Relaxed structures: CaPd4Au8

One point defect at a time was put into CaPd4Au8: Au vacancy (14-fold site); O interstitial. The perfect cell has 26 atoms. Its lattice was held, and the atoms relaxed.

CaPd4Au8 (C2/m), relaxed in r2SCAN+rVV10:
{"group": "C2/m", "cell": {"a": 10.701, "b": 9.16, "c": 5.532, "beta": 121.13}, "sites": [["Au", "4g", 0, 0.3389, 0], ["Au", "4h", 0, 0.2191, 0.5], ["Au", "4i", 0.161, 0.5, 0.6605], ["Au", "4i", 0.2197, 0, 0.7202], ["Ca", "2a", 0, 0, 0], ["Pd", "4e", 0.25, 0.25, 0], ["Pd", "4f", 0.25, 0.25, 0.5]]}

A neutral Au vacancy (14-fold site) in CaPd4Au8 (C2/m), 26-atom cell, relaxed in r2SCAN:
25
Lattice="4.5994 -4.5994 -2.7908 -4.5994 -4.5994 2.7908 -4.5993 -4.5994 -8.3724" pbc="T T T"
Pd -2.335 -11.528 -9.735
Pd -2.335 -6.87 -9.735
Au -2.037 -9.199 -8.402
Au -0.031 -7.168 -8.372
Au -4.626 -10.701 -8.319
Au -4.626 -7.697 -8.319
Pd -2.32 -11.464 -6.967
Pd -2.32 -6.934 -6.967
Ca -8.972 -9.199 -5.58
Ca -0.057 -9.199 -5.608
Au -4.63 -6.63 -5.581
Au -0.007 -6.111 -5.624
Au -2.515 -4.599 -5.647
Au -3.205 -9.199 -5.519
Pd -2.308 -6.88 -4.192
Pd -2.308 -2.319 -4.192
Au -2.033 -9.199 -2.802
Au -4.606 -7.687 -2.833
Au 0.002 -7.136 -2.808
Au -1.509 -4.599 -2.792
Au 1.603 -4.599 -2.809
Pd -2.283 -6.894 -1.388
Pd -2.283 -2.305 -1.388
Au -4.597 -6.662 -0.017
Au -2.587 -4.599 0.014

A neutral Au vacancy (14-fold site) in CaPd4Au8 (C2/m), 26-atom cell, relaxed in PBEsol:
25
Lattice="4.575 -4.5756 -2.7356 -4.575 -4.5756 2.7356 -4.5761 -4.5756 -8.2086" pbc="T T T"
Pd -2.304 -6.845 -9.555
Au -4.59 -10.611 -8.173
Au -2.019 -9.151 -8.223
Au -4.59 -7.691 -8.173
Au -0.023 -7.137 -8.205
Pd -2.304 -11.42 -6.836
Pd -6.879 -6.881 -6.82
Pd -2.304 -6.882 -6.836
Ca -8.982 -9.151 -5.467
Ca -0.054 -9.151 -5.489
Au -4.598 -6.59 -5.469
Au -0.003 -6.043 -5.503
Au -2.511 -4.576 -5.512
Au -3.224 -9.151 -5.436
Pd -2.291 -6.855 -4.111
Pd -2.291 -2.296 -4.111
Au -4.578 -7.684 -2.768
Au 1.505 -4.576 -2.751
Au -2.017 -9.151 -2.743
Au 0.006 -7.121 -2.746
Au -1.456 -4.576 -2.741
Pd -2.272 -6.858 -1.363
Pd -2.272 -2.293 -1.363
Au -4.569 -6.606 -0.01
Au -2.564 -4.576 0.013

A neutral Au vacancy (14-fold site) in CaPd4Au8 (C2/m), 26-atom cell, relaxed in r2SCAN+rVV10:
25
Lattice="4.5801 -4.5801 -2.7658 -4.5801 -4.5801 2.7658 -4.5801 -4.5801 -8.2973" pbc="T T T"
Pd -2.318 -6.836 -9.646
Au -2.017 -9.16 -8.326
Au -0.026 -7.145 -8.297
Au -4.6 -10.636 -8.249
Au -4.6 -7.685 -8.249
Pd -2.305 -11.42 -6.906
Pd -6.898 -6.904 -6.881
Pd -2.305 -6.9 -6.906
Ca -0.064 -9.16 -5.554
Au -0.002 -6.065 -5.569
Au -2.513 -4.58 -5.592
Ca -8.955 -9.16 -5.531
Au -3.236 -9.16 -5.48
Au -4.606 -6.595 -5.531
Pd -2.295 -6.856 -4.155
Pd -2.295 -2.304 -4.155
Au -2.006 -9.16 -2.777
Au -4.582 -7.676 -2.803
Au 0.005 -7.115 -2.782
Au -1.484 -4.58 -2.769
Au 1.558 -4.58 -2.778
Pd -2.271 -6.868 -1.374
Pd -2.271 -2.292 -1.374
Au -4.575 -6.626 -0.016
Au -2.579 -4.58 0.009

A neutral O interstitial in CaPd4Au8 (C2/m), 26-atom cell, relaxed in r2SCAN:
{"group": "C2/m", "cell": {"a": 10.76, "b": 9.199, "c": 10.76, "beta": 117.5}, "sites": [["Au", "4g", 0, 0.2232, 0], ["Au", "4h", 0, 0.234, 0.5], ["Au", "4i", 0.0863, 0.5, 0.925], ["Au", "4i", 0.0885, 0, 0.399], ["Au", "4i", 0.1086, 0, 0.8925], ["Au", "4i", 0.1321, 0.5, 0.3711], ["Au", "8j", 0.2474, 0.1694, 0.7558], ["Ca", "4i", 0.1949, 0.5, 0.704], ["O", "2d", 0, 0.5, 0.5], ["Pd", "4e", 0.25, 0.25, 0], ["Pd", "4f", 0.25, 0.25, 0.5], ["Pd", "8j", 0.0021, 0.2525, 0.248]]}

A neutral O interstitial in CaPd4Au8 (C2/m), 26-atom cell, relaxed in PBEsol:
{"group": "C2/m", "cell": {"a": 10.661, "b": 9.151, "c": 10.663, "beta": 118.24}, "sites": [["Au", "4g", 0, 0.222, 0], ["Au", "4h", 0, 0.2404, 0.5], ["Au", "4i", 0.0835, 0, 0.4035], ["Au", "4i", 0.0848, 0.5, 0.9273], ["Au", "4i", 0.1074, 0, 0.8933], ["Au", "4i", 0.1299, 0.5, 0.3726], ["Au", "8j", 0.2484, 0.1636, 0.7567], ["Ca", "4i", 0.203, 0.5, 0.7097], ["O", "2d", 0, 0.5, 0.5], ["Pd", "4e", 0.25, 0.25, 0], ["Pd", "4f", 0.25, 0.25, 0.5], ["Pd", "8j", 0.0017, 0.2525, 0.2482]]}

A neutral O interstitial in CaPd4Au8 (C2/m), 26-atom cell, relaxed in r2SCAN+rVV10:
{"group": "C2/m", "cell": {"a": 10.701, "b": 9.16, "c": 10.701, "beta": 117.75}, "sites": [["Au", "4g", 0, 0.2222, 0], ["Au", "4h", 0, 0.2366, 0.5], ["Au", "4i", 0.0857, 0.5, 0.9263], ["Au", "4i", 0.0866, 0, 0.4005], ["Au", "4i", 0.1077, 0, 0.8932], ["Au", "4i", 0.131, 0.5, 0.372], ["Au", "8j", 0.2478, 0.1668, 0.7562], ["Ca", "4i", 0.1991, 0.5, 0.7074], ["O", "2d", 0, 0.5, 0.5], ["Pd", "4e", 0.25, 0.25, 0], ["Pd", "4f", 0.25, 0.25, 0.5], ["Pd", "8j", 0.0018, 0.2528, 0.248]]}
